Relaxed structures: LaLuO3

Hydrostatic pressure was applied to LaLuO3. The atoms and the lattice relaxed at each pressure.

LaLuO3 (P-3m1), unstable to distortion according to a learned potential, relaxed in PBE (VASP):
{"group": "P-3m1", "cell": {"a": 3.773, "c": 11.832}, "sites": [["La", "2d", "1/3", "2/3", 0.6352], ["Lu", "2d", "1/3", "2/3", 0.1132], ["O", "1a", 0, 0, 0], ["O", "1b", 0, 0, 0.5], ["O", "2d", "1/3", "2/3", 0.3015], ["O", "2d", "1/3", "2/3", 0.8439]]}

LaLuO3 (P-3m1), at 1.5 GPa, relaxed in PBE (VASP):
{"group": "P-3m1", "cell": {"a": 3.765, "c": 11.749}, "sites": [["La", "2d", "1/3", "2/3", 0.635], ["Lu", "2d", "1/3", "2/3", 0.1125], ["O", "1a", 0, 0, 0], ["O", "1b", 0, 0, 0.5], ["O", "2d", "1/3", "2/3", 0.3014], ["O", "2d", "1/3", "2/3", 0.8445]]}

LaLuO3 (P-3m1), at 3 GPa, relaxed in PBE (VASP):
{"group": "P-3m1", "cell": {"a": 3.757, "c": 11.667}, "sites": [["La", "2d", "1/3", "2/3", 0.6348], ["Lu", "2d", "1/3", "2/3", 0.1119], ["O", "1a", 0, 0, 0], ["O", "1b", 0, 0, 0.5], ["O", "2d", "1/3", "2/3", 0.3014], ["O", "2d", "1/3", "2/3", 0.8451]]}

LaLuO3 (P-3m1), at 6 GPa, relaxed in PBE (VASP):
{"group": "P-3m1", "cell": {"a": 3.743, "c": 11.511}, "sites": [["La", "2d", "1/3", "2/3", 0.6345], ["Lu", "2d", "1/3", "2/3", 0.1107], ["O", "1a", 0, 0, 0], ["O", "1b", 0, 0, 0.5], ["O", "2d", "1/3", "2/3", 0.3014], ["O", "2d", "1/3", "2/3", 0.8462]]}
